Relaxed structures: Cd5STe4

In Cd5STe4, every Cd atom was replaced by Mg or Zn. Each began in the structure of Cd5STe4, and the atoms and the lattice relaxed within its symmetry.

Cd5STe4 (I-4m2), relaxed in r2SCAN (our DFT code):
{"group": "I-4m2", "cell": {"a": 4.556, "c": 31.846}, "sites": [["Cd", "2b", 0, 0, 0.5], ["Cd", "4e", 0, 0, 0.1053], ["Cd", "4e", 0, 0, 0.29], ["S", "2c", 0, 0.5, 0.25], ["Te", "4f", 0, 0.5, 0.0526], ["Te", "4f", 0, 0.5, 0.6577]]}

Cd5STe4 (I-4m2), relaxed in PBEsol (our DFT code):
{"group": "I-4m2", "cell": {"a": 4.508, "c": 31.551}, "sites": [["Cd", "2b", 0, 0, 0.5], ["Cd", "4e", 0, 0, 0.1052], ["Cd", "4e", 0, 0, 0.2902], ["S", "2c", 0, 0.5, 0.25], ["Te", "4f", 0, 0.5, 0.0526], ["Te", "4f", 0, 0.5, 0.6575]]}

Cd5STe4 (I-4m2), relaxed in MS1 (VASP):
{"group": "I-4m2", "cell": {"a": 4.55, "c": 31.927}, "sites": [["Cd", "2b", 0, 0, 0.5], ["Cd", "4e", 0, 0, 0.1048], ["Cd", "4e", 0, 0, 0.2912], ["S", "2c", 0, 0.5, 0.25], ["Te", "4f", 0, 0.5, 0.0524], ["Te", "4f", 0, 0.5, 0.6569]]}

Zn5STe4 (I-4m2), relaxed in PBEsol (our DFT code):
{"group": "I-4m2", "cell": {"a": 4.201, "c": 29.458}, "sites": [["S", "2c", 0, 0.5, 0.25], ["Te", "4f", 0, 0.5, 0.0526], ["Te", "4f", 0, 0.5, 0.6576], ["Zn", "2b", 0, 0, 0.5], ["Zn", "4e", 0, 0, 0.1052], ["Zn", "4e", 0, 0, 0.29]]}

Zn5STe4 (I-4m2), relaxed in MS1 (VASP):
{"group": "I-4m2", "cell": {"a": 4.229, "c": 29.738}, "sites": [["S", "2c", 0, 0.5, 0.25], ["Te", "4f", 0, 0.5, 0.0522], ["Te", "4f", 0, 0.5, 0.6564], ["Zn", "2b", 0, 0, 0.5], ["Zn", "4e", 0, 0, 0.1043], ["Zn", "4e", 0, 0, 0.2916]]}
